Orthorhombic Fe5PtPdNi from first principles

Fe5PtPdNi was built from Fe5PtPdNi (Amm2; itself made from Fe3Pt by substitution) by rearranging the Pd and Pt atoms into a pattern of space group Immm.

The geometry is from PBEsol (VASP, 450 eV cutoff) under symmetry constraints. Single-point runs followed with r2SCAN (VASP). Values from the machine-learned potential MACE-MPA-0 follow a separate relaxation.

Computing times, on virtual CPUs of a shared Intel Xeon server
Method | k-points | One run
PBEsol (VASP) | 6×6×6 | 3.6 min on 12 CPUs
r2SCAN (VASP) | 6×6×6 | 11 min on 16 CPUs
MACE-MPA-0 | n/a | under 1 s on 1 CPU
One run is the wall time to compute the 16-atom cell from scratch, at fixed geometry with those k-points, plus any analysis of its bands, orbitals and charges, which differs between methods.

The spins were started parallel, and another order may lie lower. The k-mesh alone can make changes of about 3% in the density of states, so its trend here is hardly resolved.

The crystal is orthorhombic (Immm). Its primitive cell in POSCAR format:
Fe5PtPdNi
1.0
3.6423 -3.6973 -3.6292
-3.6423 -3.6973 -3.6292
3.6423 3.6973 -3.6292
Fe Ni Pd Pt
10 2 2 2
Direct
0.2442 0.7499 0.5057
0.7448 0.2499 0.5051
0 0.7499 0.2499
0.5 0.2499 0.2499
0.751 0.4989 0.2499
0.249 0.0009 0.2499
0.7558 0.7499 0.9941
0.2552 0.2499 0.9947
0.5 0.7499 0.7499
0 0.2499 0.7499
0.7504 0.9995 0.7499
0.2496 0.5003 0.7499
0 0.4997 0.4997
0 0.0001 0.0001
0.5 0.9997 0.4997
0.5 0.5001 0.0001

At 0 K, MACE-MPA-0 finds no imaginary vibration at the zone centre.

Method | Formation energy (eV/atom) | Spin moment per atom (μB) | Volume per atom (Å³) | Bulk modulus (GPa)
PBEsol | −0.024 | 1.82 | 12.22 | n/a
MACE-MPA-0 | −0.043 | n/a | 12.93 | 165
r2SCAN | n/a | 1.99 | n/a | n/a

It has no band gap in PBEsol, and the states at the Fermi level are mainly Fe d.